Relaxed structures: Si

In pure Si, one Si atom in 54 was replaced by Te or Pb. All runs used one cell of 54 atoms, in which the atoms and the lattice relaxed.

Si (Fd-3m), relaxed in SOGGA (VASP):
{"group": "Fd-3m", "origin": 2, "cell": {"a": 5.423}, "sites": [["Si", "8b", 0.125, 0.125, 0.625]]}

Te substituting for Si in Si (Fd-3m), 1 in 54, spin-polarized, relaxed in r2SCAN (our DFT code):
{"group": "F-43m", "cell": {"a": 16.385}, "sites": [["Si", "4b", 0, 0, 0.5], ["Si", "16e", 0.0832, 0.0832, 0.4168], ["Si", "16e", 0.0835, 0.0835, 0.0835], ["Si", "16e", 0.1569, 0.1569, 0.8431], ["Si", "16e", 0.1667, 0.1667, 0.1667], ["Si", "24f", 0, 0, 0.1661], ["Si", "24g", 0.0838, 0.25, 0.25], ["Si", "48h", 0.0006, 0.1668, 0.3332], ["Si", "48h", 0.0817, 0.0817, 0.7486], ["Te", "4d", 0.25, 0.25, 0.75]]}

Te substituting for Si in Si (Fd-3m), 1 in 54, spin-polarized, relaxed in PBEsol (our DFT code):
{"group": "F-43m", "cell": {"a": 16.349}, "sites": [["Si", "4b", 0, 0, 0.5], ["Si", "16e", 0.0832, 0.0832, 0.4168], ["Si", "16e", 0.0835, 0.0835, 0.0835], ["Si", "16e", 0.1568, 0.1568, 0.8432], ["Si", "16e", 0.1667, 0.1667, 0.1667], ["Si", "24f", 0, 0, 0.166], ["Si", "24g", 0.0838, 0.25, 0.25], ["Si", "48h", 0.0007, 0.1668, 0.3332], ["Si", "48h", 0.0816, 0.0816, 0.7483], ["Te", "4d", 0.25, 0.25, 0.75]]}

Te substituting for Si in Si (Fd-3m), 1 in 54, spin-polarized, relaxed in SOGGA (VASP):
{"group": "F-43m", "cell": {"a": 16.309}, "sites": [["Si", "4b", 0, 0, 0.5], ["Si", "16e", 0.0832, 0.0832, 0.4168], ["Si", "16e", 0.0835, 0.0835, 0.0835], ["Si", "16e", 0.1568, 0.1568, 0.8432], ["Si", "16e", 0.1667, 0.1667, 0.1667], ["Si", "24f", 0, 0, 0.1659], ["Si", "24g", 0.0839, 0.25, 0.25], ["Si", "48h", 0.0008, 0.1668, 0.3332], ["Si", "48h", 0.0816, 0.0816, 0.7482], ["Te", "4d", 0.25, 0.25, 0.75]]}

Te substituting for Si in Si (Fd-3m), 1 in 54, spin-polarized, relaxed in r2SCAN+rVV10 (our DFT code):
{"group": "F-43m", "cell": {"a": 16.358}, "sites": [["Si", "4b", 0, 0, 0.5], ["Si", "16e", 0.0832, 0.0832, 0.4168], ["Si", "16e", 0.0835, 0.0835, 0.0835], ["Si", "16e", 0.1569, 0.1569, 0.8431], ["Si", "16e", 0.1667, 0.1667, 0.1667], ["Si", "24f", 0, 0, 0.1661], ["Si", "24g", 0.0838, 0.25, 0.25], ["Si", "48h", 0.0006, 0.1668, 0.3332], ["Si", "48h", 0.0817, 0.0817, 0.7485], ["Te", "4d", 0.25, 0.25, 0.75]]}

Pb substituting for Si in Si (Fd-3m), 1 in 54, relaxed in r2SCAN (our DFT code):
{"group": "F-43m", "cell": {"a": 16.41}, "sites": [["Pb", "4d", 0.25, 0.25, 0.75], ["Si", "4b", 0, 0, 0.5], ["Si", "16e", 0.0833, 0.0833, 0.0833], ["Si", "16e", 0.0834, 0.0834, 0.4166], ["Si", "16e", 0.1599, 0.1599, 0.8401], ["Si", "16e", 0.1666, 0.1666, 0.1666], ["Si", "24f", 0, 0, 0.1668], ["Si", "24g", 0.0835, 0.25, 0.25], ["Si", "48h", 0.0001, 0.1668, 0.3332], ["Si", "48h", 0.082, 0.082, 0.7501]]}

Pb substituting for Si in Si (Fd-3m), 1 in 54, relaxed in PBEsol (our DFT code):
{"group": "F-43m", "cell": {"a": 16.378}, "sites": [["Pb", "4d", 0.25, 0.25, 0.75], ["Si", "4b", 0, 0, 0.5], ["Si", "16e", 0.0833, 0.0833, 0.0833], ["Si", "16e", 0.0834, 0.0834, 0.4166], ["Si", "16e", 0.1598, 0.1598, 0.8402], ["Si", "16e", 0.1666, 0.1666, 0.1666], ["Si", "24f", 0, 0, 0.1668], ["Si", "24g", 0.0835, 0.25, 0.25], ["Si", "48h", 0.0001, 0.1668, 0.3332], ["Si", "48h", 0.082, 0.082, 0.75]]}

Pb substituting for Si in Si (Fd-3m), 1 in 54, relaxed in SOGGA (VASP):
{"group": "F-43m", "cell": {"a": 16.34}, "sites": [["Pb", "4d", 0.25, 0.25, 0.75], ["Si", "4b", 0, 0, 0.5], ["Si", "16e", 0.0833, 0.0833, 0.0833], ["Si", "16e", 0.0834, 0.0834, 0.4166], ["Si", "16e", 0.1598, 0.1598, 0.8402], ["Si", "16e", 0.1666, 0.1666, 0.1666], ["Si", "24f", 0, 0, 0.1668], ["Si", "24g", 0.0835, 0.25, 0.25], ["Si", "48h", 0.0001, 0.1668, 0.3332], ["Si", "48h", 0.0819, 0.0819, 0.7499]]}

Pb substituting for Si in Si (Fd-3m), 1 in 54, relaxed in r2SCAN+rVV10 (our DFT code):
{"group": "F-43m", "cell": {"a": 16.383}, "sites": [["Pb", "4d", 0.25, 0.25, 0.75], ["Si", "4b", 0, 0, 0.5], ["Si", "16e", 0.0833, 0.0833, 0.0833], ["Si", "16e", 0.0834, 0.0834, 0.4166], ["Si", "16e", 0.1599, 0.1599, 0.8401], ["Si", "16e", 0.1666, 0.1666, 0.1666], ["Si", "24f", 0, 0, 0.1668], ["Si", "24g", 0.0835, 0.25, 0.25], ["Si", "48h", 0.0001, 0.1668, 0.3332], ["Si", "48h", 0.082, 0.082, 0.75]]}
